Relaxed structures: ScCuO2

Biaxial strain was applied to ScCuO2 in the (0001) plane. Positive strain is tensile. The atoms and the rest of the lattice relaxed, so that the only stress is the imposed one.

ScCuO2 (R-3m), relaxed in PBEsol+U (VASP):
{"group": "R-3m", "cell": {"a": 3.206, "c": 16.926}, "sites": [["Cu", "3a", 0, 0, 0], ["O", "6c", 0, 0, 0.1066], ["Sc", "3b", 0, 0, 0.5]]}

ScCuO2 (R-3m), relaxed in r2SCAN-L (VASP):
{"group": "R-3m", "cell": {"a": 3.22, "c": 17.122}, "sites": [["Cu", "3a", 0, 0, 0], ["O", "6c", 0, 0, 0.1072], ["Sc", "3b", 0, 0, 0.5]]}

ScCuO2 (R-3m), relaxed in TPSS (VASP):
{"group": "R-3m", "cell": {"a": 3.233, "c": 17.215}, "sites": [["Cu", "3a", 0, 0, 0], ["O", "6c", 0, 0, 0.1073], ["Sc", "3b", 0, 0, 0.5]]}

ScCuO2 (R-3m), +1.5% biaxial strain in the (0001) plane, relaxed in HSE06 (VASP):
{"group": "R-3m", "cell": {"a": 3.278, "c": 16.976}, "sites": [["Cu", "3a", 0, 0, 0], ["O", "6c", 0, 0, 0.1081], ["Sc", "3b", 0, 0, 0.5]]}

ScCuO2 (R-3m), +1.5% biaxial strain in the (0001) plane, relaxed in PBEsol (GPAW):
{"group": "R-3m", "cell": {"a": 3.246, "c": 16.906}, "sites": [["Cu", "3a", 0, 0, 0], ["O", "6c", 0, 0, 0.1081], ["Sc", "3b", 0, 0, 0.5]]}

ScCuO2 (R-3m), +1.5% biaxial strain in the (0001) plane, relaxed in r2SCAN (VASP):
{"group": "R-3m", "cell": {"a": 3.272, "c": 16.96}, "sites": [["Cu", "3a", 0, 0, 0], ["O", "6c", 0, 0, 0.1077], ["Sc", "3b", 0, 0, 0.5]]}

ScCuO2 (R-3m), +1.5% biaxial strain in the (0001) plane, relaxed in PBEsol+U (VASP):
{"group": "R-3m", "cell": {"a": 3.254, "c": 16.791}, "sites": [["Cu", "3a", 0, 0, 0], ["O", "6c", 0, 0, 0.1074], ["Sc", "3b", 0, 0, 0.5]]}

ScCuO2 (R-3m), +1.5% biaxial strain in the (0001) plane, relaxed in r2SCAN-L (VASP):
{"group": "R-3m", "cell": {"a": 3.268, "c": 16.989}, "sites": [["Cu", "3a", 0, 0, 0], ["O", "6c", 0, 0, 0.1079], ["Sc", "3b", 0, 0, 0.5]]}

ScCuO2 (R-3m), +1.5% biaxial strain in the (0001) plane, relaxed in TPSS (VASP):
{"group": "R-3m", "cell": {"a": 3.281, "c": 17.076}, "sites": [["Cu", "3a", 0, 0, 0], ["O", "6c", 0, 0, 0.108], ["Sc", "3b", 0, 0, 0.5]]}

ScCuO2 (R-3m), +3% biaxial strain in the (0001) plane, relaxed in HSE06 (VASP):
{"group": "R-3m", "cell": {"a": 3.326, "c": 16.849}, "sites": [["Cu", "3a", 0, 0, 0], ["O", "6c", 0, 0, 0.1088], ["Sc", "3b", 0, 0, 0.5]]}

ScCuO2 (R-3m), +3% biaxial strain in the (0001) plane, relaxed in PBEsol (GPAW):
{"group": "R-3m", "cell": {"a": 3.294, "c": 16.766}, "sites": [["Cu", "3a", 0, 0, 0], ["O", "6c", 0, 0, 0.1088], ["Sc", "3b", 0, 0, 0.5]]}

ScCuO2 (R-3m), +3% biaxial strain in the (0001) plane, relaxed in r2SCAN (VASP):
{"group": "R-3m", "cell": {"a": 3.321, "c": 16.825}, "sites": [["Cu", "3a", 0, 0, 0], ["O", "6c", 0, 0, 0.1084], ["Sc", "3b", 0, 0, 0.5]]}

ScCuO2 (R-3m), +3% biaxial strain in the (0001) plane, relaxed in PBEsol+U (VASP):
{"group": "R-3m", "cell": {"a": 3.302, "c": 16.656}, "sites": [["Cu", "3a", 0, 0, 0], ["O", "6c", 0, 0, 0.1081], ["Sc", "3b", 0, 0, 0.5]]}

ScCuO2 (R-3m), +3% biaxial strain in the (0001) plane, relaxed in r2SCAN-L (VASP):
{"group": "R-3m", "cell": {"a": 3.317, "c": 16.844}, "sites": [["Cu", "3a", 0, 0, 0], ["O", "6c", 0, 0, 0.1086], ["Sc", "3b", 0, 0, 0.5]]}

ScCuO2 (R-3m), +3% biaxial strain in the (0001) plane, relaxed in TPSS (VASP):
{"group": "R-3m", "cell": {"a": 3.329, "c": 16.937}, "sites": [["Cu", "3a", 0, 0, 0], ["O", "6c", 0, 0, 0.1088], ["Sc", "3b", 0, 0, 0.5]]}

ScCuO2 (R-3m), +4.5% biaxial strain in the (0001) plane, relaxed in HSE06 (VASP):
{"group": "R-3m", "cell": {"a": 3.374, "c": 16.721}, "sites": [["Cu", "3a", 0, 0, 0], ["O", "6c", 0, 0, 0.1095], ["Sc", "3b", 0, 0, 0.5]]}

ScCuO2 (R-3m), +4.5% biaxial strain in the (0001) plane, relaxed in PBEsol (GPAW):
{"group": "R-3m", "cell": {"a": 3.342, "c": 16.627}, "sites": [["Cu", "3a", 0, 0, 0], ["O", "6c", 0, 0, 0.1096], ["Sc", "3b", 0, 0, 0.5]]}

ScCuO2 (R-3m), +4.5% biaxial strain in the (0001) plane, relaxed in r2SCAN (VASP):
{"group": "R-3m", "cell": {"a": 3.369, "c": 16.691}, "sites": [["Cu", "3a", 0, 0, 0], ["O", "6c", 0, 0, 0.1091], ["Sc", "3b", 0, 0, 0.5]]}

ScCuO2 (R-3m), +4.5% biaxial strain in the (0001) plane, relaxed in PBEsol+U (VASP):
{"group": "R-3m", "cell": {"a": 3.35, "c": 16.521}, "sites": [["Cu", "3a", 0, 0, 0], ["O", "6c", 0, 0, 0.1089], ["Sc", "3b", 0, 0, 0.5]]}

ScCuO2 (R-3m), +4.5% biaxial strain in the (0001) plane, relaxed in r2SCAN-L (VASP):
{"group": "R-3m", "cell": {"a": 3.365, "c": 16.711}, "sites": [["Cu", "3a", 0, 0, 0], ["O", "6c", 0, 0, 0.1094], ["Sc", "3b", 0, 0, 0.5]]}

ScCuO2 (R-3m), +4.5% biaxial strain in the (0001) plane, relaxed in TPSS (VASP):
{"group": "R-3m", "cell": {"a": 3.378, "c": 16.8}, "sites": [["Cu", "3a", 0, 0, 0], ["O", "6c", 0, 0, 0.1096], ["Sc", "3b", 0, 0, 0.5]]}

ScCuO2 (R-3m), +4.5% biaxial strain in the (0001) plane, other dimensions held, relaxed in HSE06 (VASP):
{"group": "R-3m", "cell": {"a": 3.374, "c": 17.106}, "sites": [["Cu", "3a", 0, 0, 0], ["O", "6c", 0, 0, 0.1088], ["Sc", "3b", 0, 0, 0.5]]}

ScCuO2 (R-3m), +4.5% biaxial strain in the (0001) plane, other dimensions held, relaxed in PBEsol (GPAW):
{"group": "R-3m", "cell": {"a": 3.342, "c": 17.047}, "sites": [["Cu", "3a", 0, 0, 0], ["O", "6c", 0, 0, 0.1087], ["Sc", "3b", 0, 0, 0.5]]}

ScCuO2 (R-3m), +4.5% biaxial strain in the (0001) plane, other dimensions held, relaxed in r2SCAN (VASP):
{"group": "R-3m", "cell": {"a": 3.369, "c": 17.096}, "sites": [["Cu", "3a", 0, 0, 0], ["O", "6c", 0, 0, 0.1083], ["Sc", "3b", 0, 0, 0.5]]}

ScCuO2 (R-3m), +4.5% biaxial strain in the (0001) plane, other dimensions held, relaxed in PBEsol+U (VASP):
{"group": "R-3m", "cell": {"a": 3.35, "c": 16.926}, "sites": [["Cu", "3a", 0, 0, 0], ["O", "6c", 0, 0, 0.1081], ["Sc", "3b", 0, 0, 0.5]]}

ScCuO2 (R-3m), +4.5% biaxial strain in the (0001) plane, other dimensions held, relaxed in r2SCAN-L (VASP):
{"group": "R-3m", "cell": {"a": 3.365, "c": 17.122}, "sites": [["Cu", "3a", 0, 0, 0], ["O", "6c", 0, 0, 0.1086], ["Sc", "3b", 0, 0, 0.5]]}

ScCuO2 (R-3m), +4.5% biaxial strain in the (0001) plane, other dimensions held, relaxed in TPSS (VASP):
{"group": "R-3m", "cell": {"a": 3.378, "c": 17.215}, "sites": [["Cu", "3a", 0, 0, 0], ["O", "6c", 0, 0, 0.1087], ["Sc", "3b", 0, 0, 0.5]]}
